Al2GaB6 (R-3m)

This crystal was modelled from AlB2 (P6/mmm) by replacing 33.3% of the Al by Ga in an ordered pattern.

Structure relaxed by r2SCAN in our DFT code. Also run on that structure: RPA@r2SCAN (VASP). Relaxed separately: the hybrid HSE06 (our DFT code) and PBEsol (our DFT code).

Computing times, on virtual CPUs of a shared AMD EPYC server
Method | k-points | One run
r2SCAN (our DFT code) | 8×8×8 | 17 s on 1 CPU
r2SCAN (GPAW) | 8×8×8 | not given
PBEsol (our DFT code) | 8×8×8 | 15 s on 1 CPU
r2SCAN+D4 (our DFT code) | 8×8×8 | 12 s on 1 CPU
r2SCAN-L (VASP) | 8×8×8 | not given
HSE06 (our DFT code) | 8×8×8 | 30 s on 4 CPUs
RPA@r2SCAN (VASP) | n/a | not given
One run is the wall time to compute the 9-atom cell from scratch, at fixed geometry with those k-points, plus any analysis of its bands, orbitals and charges, which differs between methods. The RPA's time for a cell covers about twenty starts of its program, on the primitive cell and several k-meshes, which count as one run.

The RPA's numerical error is about 5 meV per atom in a crystal with a clear gap and 15 in one without, or at times three times that, so it doesn't resolve smaller differences. HSE06 tends to make a metal's bands too wide and its moments too large, so a GGA is often nearer to measurement. The density of states is a broadened average over interpolated bands, and can be 20% or more from the value at the Fermi level itself.

The crystal is trigonal (R-3m). Its primitive cell in POSCAR format:
Al2GaB6
1.0
-3.0169 0 -3.341
1.5085 2.6128 -3.341
1.5085 -2.6128 -3.341
B Ga Al
6 1 2
Direct
0.8323 0.1677 0.5
0.1677 0.5 0.8323
0.5 0.8323 0.1677
0.5 0.1677 0.8323
0.8323 0.5 0.1677
0.1677 0.8323 0.5
0 0 0
0.3322 0.3322 0.3322
0.6678 0.6678 0.6678

Property | r2SCAN | HSE06 | PBEsol | RPA@r2SCAN
Formation energy (eV/atom) | 0.122 | 0.105 | 0.077 | 0.100
Volume per atom (Å³) | 8.78 | 8.76 | 8.76 | n/a
Bulk modulus (GPa) | n/a | 182 | 181 | n/a
Density of states within 0.4 eV of E_F (states/eV per atom) | 0.12 | 0.11 | 0.13 | n/a
Shear modulus (GPa) | n/a | 107 | 101 | n/a

It has no band gap in r2SCAN. It has none in HSE06 either.

At 0 K, r2SCAN finds no imaginary vibration at the zone centre. In r2SCAN it is unstable against its elements.